SrHoMn2O6 (Pmn21)

The starting structure is Materials Project mp-1218261.

VASP relaxed the atoms and the lattice in PBE+U, with PBE PAW potentials (O, Mn_pv, Sr_sv, Ho_3), a 520 eV cutoff, Gaussian smearing of 0.05 eV, U = 3.9 eV on Mn d and 3×4×4 k-points along the computed cell's own vectors. r2SCAN was run once at that geometry, with no U, from the same starting spins. The spins are collinear and spin–orbit coupling is left out, so no moment has an orbital part. An atom's moment is the part within a sphere round it, so the atoms' moments needn't add up to the cell's. In a test, such moments on V to Ni lay typically 0.2 to 0.4 μB from measured ordered moments. In a test, a search of spin orders like the one below ended with antiparallel spins for three in four known antiferromagnets, and with parallel ones for seven in eight ferromagnets.

Computing times, on virtual CPUs of a shared Intel Xeon server
Method | k-points | Work | Runs | Total CPU time
PBE+U (VASP) | 3×4×4 | 1 cell of 20 atoms, relaxed | 6 | 94 min
r2SCAN (VASP) | 3×4×4 | 1 cell of 20 atoms, fixed geometry | 1 | 32 min
A total includes any relaxation, mostly from another method's geometry, and further runs for band edges, spin states, other properties or references, whose cells and meshes can differ.

The 4f electrons of Ho are frozen in the core, as in Ho³⁺, so no computed moment includes theirs. By Hund's rules the free ion has 10 μB, from spin and orbit together, and a crystal's field can lower that. In a metal, r2SCAN tends to overstate moments. The PBE+U formation energy is against the pure elements, each relaxed by the same method but with no U on Mn. It includes the fitted corrections of Wang et al. (2021) that the Materials Project uses: −0.687 eV for each O and −1.668 eV for each Mn. In a test on known compounds, such values lay typically 0.05 eV per atom from measured enthalpies, and over 0.18 in one case of ten. It doesn't show whether the crystal is stable against other compounds.

The crystal is orthorhombic, Pmn21 (No. 31), with a = 7.639 Å, b = 5.574 Å, c = 5.442 Å. These and the sites are of the conventional cell, and the computed one has 20 atoms.

Element | Site | Position | Spin moment in PBE+U, without the 4f electrons of Ho (μB) | Spin moment in r2SCAN, without the 4f electrons of Ho (μB)
O | 4b | 0.2893, 0.0194, 0.7281 | −0.07 | 0.00
O | 4b | 0.2005, 0.4512, 0.3019 | −0.07 | 0.00
O | 2a | 0, 0.7834, 0.5601 | −0.07 | 0.00
O | 2a | 0, 0.2639, 0.8956 | −0.08 | −0.01
Mn | 4b | 0.2507, 0.7445, 0.4993 | 3.64 | 3.40
Sr | 2a | 0, 0.7197, 0.0046 | 0.00 | 0.00
Ho | 2a | 0, 0.1897, 0.4809 | 0.03 | 0.03

Net spin moment of the 20-atom cell, without the 4f electrons of Ho: PBE+U gives 14.00 μB, r2SCAN gives 14.00 μB
Formation energy: PBE+U gives −2.757 eV/atom
Volume: PBE+U gives 11.59 Å³ per atom

In PBE+U the state given has parallel spins, and no gap or one of under 0.1 eV. Its spins started with sizes of 5 μB on Mn. The crystal was first relaxed from a start with parallel spins, and two other patterns of signs were then tried at that geometry. The first state is the one given. The nearest other had antiparallel spins that cancel, and lay 48 meV per atom of Mn above it. An order that wasn't tried may lie lower. The relaxation kept the symmetry of the atoms and their starting spins. Any distortions of under 0.02 Å were then averaged out.